Crystal record: Na2Co2O3F2 (C2)

The starting structure is that of K2Al2O3F2 (C2/m), with Al replaced by Co, and K replaced by Na.

Method
VASP relaxed the atoms and the lattice in PBE+U, with PBE PAW potentials (O, F, Na_pv, Co), a 520 eV cutoff, Gaussian smearing of 0.05 eV, U = 3.32 eV on Co d and 4×4×4 k-points along the computed cell's own vectors. r2SCAN was run once at that geometry, with no U, from the same starting spins. The spins are collinear and spin–orbit coupling is left out, so no moment has an orbital part. An atom's moment is the part within a sphere round it, so the atoms' moments needn't add up to the cell's. In a test, such moments on V to Ni lay typically 0.2 to 0.4 μB from measured ordered moments. In a test, a search of spin orders like the one below ended with antiparallel spins for three in four known antiferromagnets, and with parallel ones for seven in eight ferromagnets.

Computing times, on virtual CPUs of a shared Intel Xeon server
Method | k-points | Work | Runs | Total CPU time
PBE+U (VASP) | 4×4×4 | 1 cell of 18 atoms, relaxed | 45 | 59 h
r2SCAN (VASP) | 4×4×4 | 1 cell of 18 atoms, fixed geometry | 1 | 1.7 h
A total includes any relaxation, mostly from another method's geometry, and further runs for band edges, spin states, other properties or references, whose cells and meshes can differ.

A machine-learned potential finds that the relaxed structure, once disturbed, distorts and gains about 21 meV per atom or more. The PBE+U formation energy is against the pure elements, each relaxed by the same method but with no U on Co. It includes the fitted corrections of Wang et al. (2021) that the Materials Project uses: −0.687 eV for each O, −0.462 eV for each F and −1.638 eV for each Co. In a test on known compounds, such values lay typically 0.05 eV per atom from measured enthalpies, and over 0.18 in one case of ten. It doesn't show whether the crystal is stable against other compounds.

Structure
The crystal is monoclinic, C2 (No. 5), with a = 11.225 Å, b = 8.031 Å, c = 5.908 Å, β = 90.7°. These and the sites are of the conventional cell, and the computed one has 18 atoms.

Element | Site | Position | Spin moment in PBE+U (μB) | Spin moment in r2SCAN (μB)
O | 4c | 0.2577, 0.6988, 0.0688 | −0.04 | −0.05
O | 4c | 0.1081, 0.0010, 0.2626 | 0.03 | 0.03
O | 2a | 0, 0.7026, 0 | 0.34 | 0.38
O | 2a | 0, 0.3123, 0 | −0.34 | −0.38
F | 4c | 0.3635, 0.1936, 0.5206 | 0.08 | 0.09
F | 4c | 0.1291, 0.3485, 0.3981 | −0.08 | −0.09
Na | 4c | 0.2004, 0.0132, 0.6193 | 0.00 | 0.00
Na | 4c | 0.0652, 0.4968, 0.7281 | 0.00 | 0.00
Co | 4c | 0.1209, 0.7889, 0.1781 | 2.93 | 2.84
Co | 4c | 0.1263, 0.2018, 0.1351 | −2.92 | −2.82

Results
Property | Method and value
Net spin moment of the 18-atom cell | PBE+U gives 0.00 μB, r2SCAN gives 0.00 μB
Formation energy | PBE+U gives −1.868 eV/atom
Volume | PBE+U gives 14.79 Å³ per atom

In PBE+U the state given has antiparallel spins that cancel, and a gap at the computed k-points. Its spins started with sizes of 4 μB on Co. The crystal was first relaxed from a start with parallel spins, and two other patterns of signs were then tried at that geometry. The lower lay 275 meV per atom of Co below the first state, so it was relaxed in its turn and is the one given. The first had parallel spins, with a net moment of 16.00 μB for this cell. An order that wasn't tried may lie lower. The relaxation kept the symmetry of the atoms and their starting spins. Any distortions of under 0.02 Å were then averaged out. The crystal started in the space group C2/m and ended in C2. That change may belong to this one state at 0 K, and need not be seen in a sample.